Relaxed structures: BaTi4S8

The amount of Se in BaTi4S8 was varied, by putting it in place of one S atom (site 1 of 2) in cells of 52 and 13 atoms. In each cell the atoms and the lattice relaxed.

BaTi4S8 (R-3m), relaxed in r2SCAN+D3(BJ)-ATM:
{"group": "R-3m", "cell": {"a": 6.855, "c": 22.657}, "sites": [["Ba", "3a", 0, 0, 0], ["S", "6c", 0, 0, 0.2291], ["S", "18h", 0.0039, 0.502, 0.2296], ["Ti", "3b", 0, 0, 0.5], ["Ti", "9d", 0, 0.5, 0.5]]}

BaTi4S8 (R-3m), relaxed in HSE12s:
{"group": "R-3m", "cell": {"a": 6.836, "c": 22.813}, "sites": [["Ba", "3a", 0, 0, 0], ["S", "6c", 0, 0, 0.2278], ["S", "18h", 0.0025, 0.5013, 0.2288], ["Ti", "3b", 0, 0, 0.5], ["Ti", "9d", 0, 0.5, 0.5]]}

BaTi4S8 (R-3m), relaxed in HSE06:
{"group": "R-3m", "cell": {"a": 6.839, "c": 22.839}, "sites": [["Ba", "3a", 0, 0, 0], ["S", "6c", 0, 0, 0.228], ["S", "18h", 0.0027, 0.5014, 0.2291], ["Ti", "3b", 0, 0, 0.5], ["Ti", "9d", 0, 0.5, 0.5]]}

Se substituting for S (site 1 of 2) in BaTi4S8 (R-3m), 3.12% Se, relaxed in r2SCAN:
{"group": "R3m", "cell": {"a": 13.784, "c": 22.836}, "sites": [["Ba", "3a", 0, 0, 0.9996], ["Ba", "9b", 0.1669, 0.3338, 0.3336], ["S", "3a", 0, 0, 0.2288], ["S", "9b", 0.0001, 0.5001, 0.7719], ["S", "9b", 0.0005, 0.5003, 0.2286], ["S", "9b", 0.0824, 0.1649, 0.4378], ["S", "9b", 0.0837, 0.1674, 0.8946], ["S", "9b", 0.1648, 0.0824, 0.5629], ["S", "9b", 0.1677, 0.0839, 0.1044], ["S", "18c", 0.002, 0.2524, 0.7711], ["S", "18c", 0.0841, 0.4159, 0.8961], ["Se", "3a", 0, 0, 0.7633], ["Ti", "3a", 0, 0, 0.5003], ["Ti", "9b", 0.0833, 0.1665, 0.1671], ["Ti", "9b", 0.1674, 0.3347, 0.8335], ["Ti", "9b", 0.1697, 0.0848, 0.8331], ["Ti", "18c", 0.084, 0.4168, 0.1669]]}

Se substituting for S (site 1 of 2) in BaTi4S8 (R-3m), 3.12% Se, relaxed in PBEsol:
{"group": "R3m", "cell": {"a": 13.526, "c": 22.622}, "sites": [["Ba", "3a", 0, 0, 0.9999], ["Ba", "9b", 0.1671, 0.3341, 0.3336], ["S", "3a", 0, 0, 0.23], ["S", "9b", 0.0002, 0.5001, 0.7708], ["S", "9b", 0.0005, 0.5002, 0.2297], ["S", "9b", 0.0823, 0.1646, 0.4366], ["S", "9b", 0.0839, 0.1677, 0.8959], ["S", "9b", 0.1643, 0.0821, 0.5639], ["S", "9b", 0.1682, 0.0841, 0.1034], ["S", "18c", 0.0025, 0.2526, 0.77], ["S", "18c", 0.0843, 0.4156, 0.8972], ["Se", "3a", 0, 0, 0.7619], ["Ti", "3a", 0, 0, 0.5001], ["Ti", "9b", 0.0833, 0.1665, 0.1671], ["Ti", "9b", 0.1671, 0.3342, 0.8336], ["Ti", "9b", 0.1695, 0.0847, 0.8331], ["Ti", "18c", 0.0839, 0.4168, 0.1669]]}

Se substituting for S (site 1 of 2) in BaTi4S8 (R-3m), 3.12% Se, relaxed in r2SCAN+D3(BJ)-ATM:
{"group": "R3m", "cell": {"a": 13.722, "c": 22.639}, "sites": [["Ba", "3a", 0, 0, 0.9998], ["Ba", "9b", 0.167, 0.334, 0.3336], ["S", "3a", 0, 0, 0.2297], ["S", "9b", 0.0001, 0.5001, 0.7711], ["S", "9b", 0.0004, 0.5002, 0.2294], ["S", "9b", 0.0823, 0.1646, 0.4373], ["S", "9b", 0.0838, 0.1676, 0.8952], ["S", "9b", 0.1644, 0.0822, 0.5634], ["S", "9b", 0.1682, 0.0841, 0.1039], ["S", "18c", 0.0023, 0.2526, 0.7705], ["S", "18c", 0.0843, 0.4156, 0.8967], ["Se", "3a", 0, 0, 0.7621], ["Ti", "3a", 0, 0, 0.5002], ["Ti", "9b", 0.0833, 0.1665, 0.1671], ["Ti", "9b", 0.1671, 0.3341, 0.8336], ["Ti", "9b", 0.1695, 0.0847, 0.833], ["Ti", "18c", 0.0839, 0.4168, 0.167]]}

Se substituting for S (site 1 of 2) in BaTi4S8 (R-3m), 3.12% Se, relaxed in HSE12s:
{"group": "R3m", "cell": {"a": 13.68, "c": 22.811}, "sites": [["Ba", "3a", 0, 0, 0.9995], ["Ba", "9b", 0.1669, 0.3338, 0.3337], ["S", "3a", 0, 0, 0.2282], ["S", "9b", 0.0006, 0.5003, 0.2283], ["S", "9b", 0.0826, 0.1651, 0.4382], ["S", "9b", 0.0837, 0.1674, 0.894], ["S", "9b", 0.1651, 0.0825, 0.5628], ["S", "9b", 0.1667, 0.3335, 0.1056], ["S", "9b", 0.1673, 0.0837, 0.1045], ["S", "18c", 0.0017, 0.2524, 0.7715], ["S", "18c", 0.0839, 0.4161, 0.8958], ["Se", "3a", 0, 0, 0.7638], ["Ti", "3a", 0, 0, 0.5004], ["Ti", "9b", 0.0833, 0.1665, 0.1669], ["Ti", "9b", 0.168, 0.336, 0.8335], ["Ti", "9b", 0.17, 0.085, 0.833], ["Ti", "18c", 0.0844, 0.4171, 0.167]]}

Se substituting for S (site 1 of 2) in BaTi4S8 (R-3m), 3.12% Se, relaxed in HSE06:
{"group": "R3m", "cell": {"a": 13.683, "c": 22.838}, "sites": [["Ba", "3a", 0, 0, 0.9994], ["Ba", "9b", 0.167, 0.3339, 0.3337], ["S", "3a", 0, 0, 0.2284], ["S", "9b", 0.0007, 0.5004, 0.2285], ["S", "9b", 0.0825, 0.165, 0.4379], ["S", "9b", 0.0838, 0.1676, 0.8943], ["S", "9b", 0.1649, 0.0825, 0.5631], ["S", "9b", 0.1667, 0.3335, 0.1054], ["S", "9b", 0.1674, 0.0837, 0.1042], ["S", "18c", 0.0019, 0.2525, 0.7713], ["S", "18c", 0.084, 0.416, 0.8961], ["Se", "3a", 0, 0, 0.7637], ["Ti", "3a", 0, 0, 0.5004], ["Ti", "9b", 0.0833, 0.1665, 0.1669], ["Ti", "9b", 0.1681, 0.3362, 0.8335], ["Ti", "9b", 0.1702, 0.0851, 0.8331], ["Ti", "18c", 0.0847, 0.4172, 0.167]]}

Se substituting for S (site 1 of 2) in BaTi4S8 (R-3m), 12.5% Se, relaxed in r2SCAN:
{"group": "R3m", "cell": {"a": 6.92, "c": 22.762}, "sites": [["Ba", "3a", 0, 0, 0.0006], ["S", "3a", 0, 0, 0.2295], ["S", "9b", 0.0017, 0.5008, 0.2292], ["S", "9b", 0.1686, 0.3371, 0.105], ["Se", "3a", 0, 0, 0.7642], ["Ti", "3a", 0, 0, 0.5009], ["Ti", "9b", 0.1689, 0.3377, 0.834]]}

Se substituting for S (site 1 of 2) in BaTi4S8 (R-3m), 12.5% Se, relaxed in PBEsol:
{"group": "R3m", "cell": {"a": 6.789, "c": 22.544}, "sites": [["Ba", "3a", 0, 0, 0.0007], ["S", "3a", 0, 0, 0.2306], ["S", "9b", 0.0026, 0.5013, 0.2304], ["S", "9b", 0.1691, 0.3382, 0.1039], ["Se", "3a", 0, 0, 0.7628], ["Ti", "3a", 0, 0, 0.5009], ["Ti", "9b", 0.1688, 0.3377, 0.8341]]}

Se substituting for S (site 1 of 2) in BaTi4S8 (R-3m), 12.5% Se, relaxed in r2SCAN+D3(BJ)-ATM:
{"group": "R3m", "cell": {"a": 6.888, "c": 22.558}, "sites": [["Ba", "3a", 0, 0, 0.0006], ["S", "3a", 0, 0, 0.2304], ["S", "9b", 0.0024, 0.5012, 0.2298], ["S", "9b", 0.1689, 0.3378, 0.1044], ["Se", "3a", 0, 0, 0.7632], ["Ti", "3a", 0, 0, 0.5009], ["Ti", "9b", 0.1688, 0.3376, 0.834]]}

Se substituting for S (site 1 of 2) in BaTi4S8 (R-3m), 12.5% Se, relaxed in HSE12s:
{"group": "R3m", "cell": {"a": 6.869, "c": 22.742}, "sites": [["Ba", "3a", 0, 0, 0.9994], ["S", "3a", 0, 0, 0.771], ["S", "9b", 0.0029, 0.5015, 0.228], ["S", "9b", 0.1672, 0.3344, 0.1044], ["Se", "3a", 0, 0, 0.2352], ["Ti", "3a", 0, 0, 0.4992], ["Ti", "9b", 0.0042, 0.5021, 0.4993]]}

Se substituting for S (site 1 of 2) in BaTi4S8 (R-3m), 12.5% Se, relaxed in HSE06:
{"group": "R3m", "cell": {"a": 6.871, "c": 22.767}, "sites": [["Ba", "3a", 0, 0, 0.9994], ["S", "3a", 0, 0, 0.7708], ["S", "9b", 0.0032, 0.5016, 0.2283], ["S", "9b", 0.1673, 0.3346, 0.1041], ["Se", "3a", 0, 0, 0.2354], ["Ti", "3a", 0, 0, 0.4992], ["Ti", "9b", 0.0042, 0.5021, 0.4993]]}
